Relaxed structures: NbSi2

Films of NbSi2 with (001) faces were cut to different thicknesses. Each has the bulk's composition, and bare surfaces. The in-plane lattice was held at the bulk's, and all atoms relaxed.

The (001) surface of NbSi2 (I4/mmm), 4.1 Å film, relaxed in PBEsol (Quantum ESPRESSO):
3
Lattice="3.2543 0 0 0 3.2543 0 0 0 15.7608" pbc="T T F"
Si 0 0 6.667
Nb 1.627 1.627 7.88
Si 0 0 9.094

The (001) surface of NbSi2 (I4/mmm), 8.2 Å film, relaxed in PBEsol (Quantum ESPRESSO):
6
Lattice="3.2543 0 0 0 3.2543 0 0 0 19.8587" pbc="T T F"
Si 0 0 6.781
Nb 1.627 1.627 7.896
Si 0 0 9.299
Si 1.627 1.627 10.56
Nb 0 0 11.963
Si 1.627 1.627 13.078

The (001) surface of NbSi2 (I4/mmm), 12.3 Å film, relaxed in PBEsol (Quantum ESPRESSO):
9
Lattice="3.2543 0 0 0 3.2543 0 0 0 23.9566" pbc="T T F"
Si 0 0 6.797
Nb 1.627 1.627 7.898
Si 0 0 9.31
Si 1.627 1.627 10.604
Nb 0 0 11.978
Si 1.627 1.627 13.353
Si 0 0 14.647
Nb 1.627 1.627 16.058
Si 0 0 17.159

The (001) surface of NbSi2 (I4/mmm), 16.4 Å film, relaxed in PBEsol (Quantum ESPRESSO):
12
Lattice="3.2543 0 0 0 3.2543 0 0 0 28.0546" pbc="T T F"
Si 0 0 6.805
Nb 1.627 1.627 7.904
Si 0 0 9.317
Si 1.627 1.627 10.614
Nb 0 0 11.981
Si 1.627 1.627 13.365
Si 0 0 14.69
Nb 1.627 1.627 16.074
Si 0 0 17.441
Si 1.627 1.627 18.738
Nb 0 0 20.151
Si 1.627 1.627 21.249
